Relaxed structures: MgSc2GeO6

One point defect at a time was put into MgSc2GeO6: Mg-on-Sc antisite (site 1 of 2); O interstitial. The perfect cell has 40 atoms. Its lattice was held, and the atoms relaxed.

MgSc2GeO6 (R3), relaxed in PBEsol:
{"group": "R3", "cell": {"a": 5.168, "c": 13.712}, "sites": [["Ge", "3a", 0, 0, 0.5168], ["Mg", "3a", 0, 0, 0.0085], ["O", "9b", 0.0028, 0.6295, 0.7827], ["O", "9b", 0.0121, 0.2931, 0.6103], ["Sc", "3a", 0, 0, 0.2238], ["Sc", "3a", 0, 0, 0.7257]]}

A neutral Mg-on-Sc antisite (site 1 of 2) in MgSc2GeO6 (R3), 40-atom cell, spin-polarized, relaxed in r2SCAN:
{"group": "R3", "cell": {"a": 10.339, "c": 13.726}, "sites": [["Ge", "3a", 0, 0, 0.4824], ["Ge", "9b", 0.0042, 0.5014, 0.4829], ["Mg", "3a", 0, 0, 0.7819], ["Mg", "3a", 0, 0, 0.9883], ["Mg", "9b", 0.1671, 0.831, 0.3249], ["O", "9b", 0.0003, 0.6864, 0.2168], ["O", "9b", 0.0073, 0.8599, 0.3892], ["O", "9b", 0.0089, 0.3603, 0.3897], ["O", "9b", 0.0186, 0.167, 0.8854], ["O", "9b", 0.0211, 0.8286, 0.7248], ["O", "9b", 0.1463, 0.4795, 0.883], ["O", "9b", 0.1674, 0.021, 0.5496], ["O", "9b", 0.1747, 0.6945, 0.7232], ["Sc", "3a", 0, 0, 0.2732], ["Sc", "9b", 0.0007, 0.4997, 0.2745], ["Sc", "9b", 0.0012, 0.5007, 0.7756]]}

A neutral Mg-on-Sc antisite (site 1 of 2) in MgSc2GeO6 (R3), 40-atom cell, spin-polarized, relaxed in PBEsol:
{"group": "R3", "cell": {"a": 10.336, "c": 13.712}, "sites": [["Ge", "3a", 0, 0, 0.4826], ["Ge", "9b", 0.0041, 0.5016, 0.4831], ["Mg", "3a", 0, 0, 0.7807], ["Mg", "3a", 0, 0, 0.9884], ["Mg", "9b", 0.1669, 0.8311, 0.3255], ["O", "9b", 0.0007, 0.1865, 0.2164], ["O", "9b", 0.0014, 0.6866, 0.2171], ["O", "9b", 0.0058, 0.8592, 0.3889], ["O", "9b", 0.0072, 0.3592, 0.3893], ["O", "9b", 0.0171, 0.1664, 0.8854], ["O", "9b", 0.0218, 0.8292, 0.7242], ["O", "9b", 0.1684, 0.0208, 0.5499], ["O", "9b", 0.1734, 0.6935, 0.7226], ["Sc", "3a", 0, 0, 0.2733], ["Sc", "9b", 0.0012, 0.5008, 0.7759], ["Sc", "9b", 0.0013, 0.5004, 0.2748]]}

A neutral O interstitial in MgSc2GeO6 (R3), 40-atom cell, relaxed in r2SCAN:
41
Lattice="0 5.9693 4.5753 -5.1695 -2.9846 4.5753 5.1695 -2.9846 4.5753" pbc="T T T"
Mg 0.016 0.066 0.071
Ge -0.008 3.015 2.448
Ge 2.56 -1.483 2.501
Ge -2.657 -1.271 2.582
Sc 0.006 0.067 3.033
O 1.903 -0.128 3.749
O -0.807 1.796 3.727
O -1.122 -1.475 3.775
Mg -2.604 1.449 4.617
Mg -0.023 -2.952 4.673
Mg 2.609 1.496 4.725
Sc 0.082 3.002 5.312
Sc -2.585 -1.496 5.408
Sc 2.531 -1.407 5.355
O -1.875 3.751 5.777
O -1.64 -3.153 6.137
O -4.519 -1.47 6.109
O 3.535 0.23 6.14
O -1.705 2.364 6.118
O 0.967 4.721 6.108
O 0.64 -1.476 6.18
O -1.628 0.058 6.249
O 0.984 1.313 6.181
O 3.495 -2.918 6.253
Ge 0.01 0.02 7.126
Sc -0.087 -2.941 7.627
Sc -2.612 1.421 7.735
Sc 2.611 1.505 7.691
O 4.592 1.405 8.241
O -3.339 3.259 8.249
O -1.132 -4.528 8.343
O 1.755 3.256 8.344
O 1.803 -3.135 8.426
O -0.778 -1.234 8.43
O -3.682 -0.141 8.354
O 1.49 -0.05 8.384
O -0.682 1.313 8.412
Sc 0.01 0.023 10.004
O 1.011 -1.673 10.716
O -1.959 0.021 10.727
O 0.905 1.76 10.757

A neutral O interstitial in MgSc2GeO6 (R3), 40-atom cell, relaxed in PBEsol:
41
Lattice="0 5.9677 4.5707 -5.1682 -2.9838 4.5707 5.1682 -2.9838 4.5707" pbc="T T T"
Ge -0.007 3.014 2.44
Ge 2.559 -1.483 2.495
Ge -2.657 -1.27 2.58
Sc 0.007 0.066 3.032
O -0.799 1.789 3.726
O -1.121 -1.459 3.783
O 1.893 -0.132 3.75
Mg -5.152 -2.918 4.639
Mg -2.604 1.448 4.604
Mg -0.024 -2.951 4.663
Mg 2.609 1.495 4.716
Sc 2.53 -1.409 5.347
Sc 0.082 3.002 5.302
Sc -2.584 -1.495 5.403
O -1.864 3.748 5.767
O -1.637 -3.143 6.13
O -4.51 -1.479 6.102
O 3.521 0.225 6.133
O -1.699 2.358 6.111
O 0.956 4.718 6.102
O 3.501 -2.912 6.243
O 0.645 -1.483 6.17
O -1.64 0.061 6.244
O 0.988 1.326 6.174
Ge 0.011 0.023 7.115
Sc -0.09 -2.941 7.616
Sc -2.613 1.421 7.725
Sc 2.611 1.505 7.681
O 4.582 1.402 8.234
O -3.326 3.25 8.247
O -1.131 -4.515 8.342
O -3.68 -0.133 8.348
O 1.764 3.247 8.341
O 1.786 -3.14 8.426
O -0.767 -1.239 8.426
O 1.491 -0.037 8.381
O -0.694 1.309 8.41
Sc 0.011 0.023 9.992
O 1.015 -1.661 10.703
O -1.949 0.011 10.716
O 0.894 1.754 10.745
